Relaxed structures: Cd3ZnSe4

In Cd3ZnSe4, every Zn atom was replaced by Be, Mg, Sn or Hg. Each began in the structure of Cd3ZnSe4, and the atoms and the lattice relaxed within its symmetry.

Cd3MgSe4 (Cmmm), relaxed in PBEsol (VASP):
{"group": "Cmmm", "cell": {"a": 7.912, "b": 11.199, "c": 3.959}, "sites": [["Cd", "2b", 0, 0.5, 0], ["Cd", "4f", 0.25, 0.25, 0.5], ["Mg", "2a", 0, 0, 0], ["Se", "4h", 0.2442, 0, 0.5], ["Se", "4i", 0, 0.2476, 0]]}

Cd3HgSe4 (Cmmm), unstable to distortion according to a learned potential, relaxed in PBEsol (VASP):
{"group": "Cmmm", "cell": {"a": 8.147, "b": 11.191, "c": 4.009}, "sites": [["Cd", "2b", 0, 0.5, 0], ["Cd", "4f", 0.25, 0.25, 0.5], ["Hg", "2a", 0, 0, 0], ["Se", "4h", 0.2283, 0.5, 0.5], ["Se", "4i", 0, 0.2337, 0]]}

Cd3SnSe4 (Cmmm), held on the lattice of Cd3ZnSe4, relaxed in PBEsol (VASP):
{"group": "Cmmm", "cell": {"a": 7.904, "b": 11.11, "c": 3.95}, "sites": [["Cd", "2b", 0, 0.5, 0], ["Cd", "4f", 0.25, 0.25, 0.5], ["Se", "4h", 0.2416, 0.5, 0.5], ["Se", "4i", 0, 0.2548, 0], ["Sn", "2a", 0, 0, 0]]}
